Relaxed structures: Ta2ZrN3

The amount of Cl in Ta2ZrN3 was varied, by putting it in place of one N atom (site 3 of 4) in cells of 36 and 12 atoms. In each cell the atoms and the lattice relaxed.

Cl substituting for N (site 3 of 4) in Ta2ZrN3 (P-6m2), 5.56% Cl, relaxed in PBEsol (VASP):
{"group": "P-62m", "cell": {"a": 5.162, "c": 17.741}, "sites": [["Cl", "1b", 0, 0, 0.5], ["N", "2d", "1/3", "2/3", 0.5], ["N", "2e", 0, 0, 0.1709], ["N", "3f", 0, 0.3331, 0], ["N", "4h", "1/3", "2/3", 0.1718], ["N", "6i", 0, 0.333, 0.3306], ["Ta", "6i", 0, 0.6415, 0.4115], ["Ta", "6i", 0, 0.6711, 0.2484], ["Zr", "6i", 0, 0.6661, 0.0829]]}

Cl substituting for N (site 3 of 4) in Ta2ZrN3 (P-6m2), 16.7% Cl, relaxed in PBEsol (VASP):
12
Lattice="2.9861 0 0 -1.493 2.586 0 0 0 18.7437" pbc="T T T"
Zr 0 0 0.091
N 0 1.724 1.562
Zr 0 0 3.033
N 1.493 0.862 4.592
Ta 0 0 5.962
N 0 1.724 7.426
Ta 0 0 8.811
Cl 1.493 0.862 10.934
Ta 0 0 13.056
N 0 1.724 14.441
Ta 0 0 15.906
N 1.493 0.862 17.275
